Crystal record: KAsSeO6 (P312)

The starting structure is a calculated one from the Alexandria database (agm005093284).

The geometry is from HSE06 (VASP, 520 eV cutoff) under symmetry constraints. Single-point runs followed with MS-B86bl (VASP). Values from r2SCAN (VASP) and the machine-learned potential SevenNet-0 follow a separate relaxation.

Computing times, on virtual CPUs of a shared Intel Xeon server
Method | k-points | One run
HSE06 (VASP) | 4×4×3 | 3.7 min on 6 CPUs
r2SCAN (VASP) | 7×7×5 | 2.4 min on 1 CPU
MS-B86bl (VASP) | 7×7×5 | 3.6 min on 1 CPU
HSE12s (VASP) | 4×4×3 | 2.7 min on 6 CPUs
SevenNet-0 | n/a | under 1 s on 1 CPU
One run is the wall time to compute the 9-atom cell from scratch, at fixed geometry with those k-points, plus any analysis of its bands, orbitals and charges, which differs between methods. Semilocal runs correct the energies, forces and stresses of HSE06 (VASP) for a coarse k-mesh, and a single run's time leaves them out.

MS-B86bl is a meta-GGA “made simple”, meant for molecules on metals. MS-B86bl typically makes a semiconductor's gap 0.8 eV too narrow. The HSE06 k-mesh is coarse, which can put its gap about 0.05 eV off.

The crystal is trigonal (P312). Its primitive cell in POSCAR format:
KAsSeO6
1.0
4.8043 0 0
-2.4022 4.1606 0
0 0 6.1206
O K As Se
6 1 1 1
Direct
0.3842 0.006 0.333
0.994 0.3782 0.333
0.6218 0.6158 0.333
0.994 0.6158 0.667
0.6218 0.006 0.667
0.3842 0.3782 0.667
0 0 0
0.3333 0.6667 0.5
0.6667 0.3333 0.5

K has 6 O at 2.74 Å; As has 6 O at 1.83 Å; Se has 6 O at 1.80 Å.

Property | Method and value
Band gap (eV) | HSE06 gives 4.97, r2SCAN gives 3.49, MS-B86bl gives 3.59
Formation energy (eV/atom) | HSE06 gives −1.127, r2SCAN gives −1.229, SevenNet-0 gives −1.143
Volume per atom (Å³) | HSE06 gives 13.59, r2SCAN gives 13.59, SevenNet-0 gives 14.15
Bulk modulus (GPa) | SevenNet-0 gives 65
Harmonic-mean electron mass (m_e) | r2SCAN gives 0.635, MS-B86bl gives 0.629
Shear modulus (GPa) | SevenNet-0 gives 33
Debye temperature from elasticity (K) | SevenNet-0 gives 409
Highest TO phonon at Γ (cm⁻¹) | SevenNet-0 gives 693

In HSE06 the gap is indirect; the conduction edge is mainly O p and Se s.

At 0 K, PBEsol in the program VASP finds no imaginary vibration at the zone centre.